Relaxed structures: VO

In VO, every O atom was replaced by S or Se. Each began in the structure of VO, and the atoms and the lattice relaxed within its symmetry.

VS (Fm-3m), spin-polarized, not the ground state, unstable to distortion according to a learned potential, relaxed in PBEsol (VASP):
{"group": "Fm-3m", "cell": {"a": 4.817}, "sites": [["S", "4b", 0, 0, 0.5], ["V", "4a", 0, 0, 0]]}

VSe (Fm-3m), spin-polarized, not the ground state, unstable to distortion according to a learned potential, relaxed in PBEsol (VASP):
{"group": "Fm-3m", "cell": {"a": 5.203}, "sites": [["Se", "4b", 0, 0, 0.5], ["V", "4a", 0, 0, 0]]}
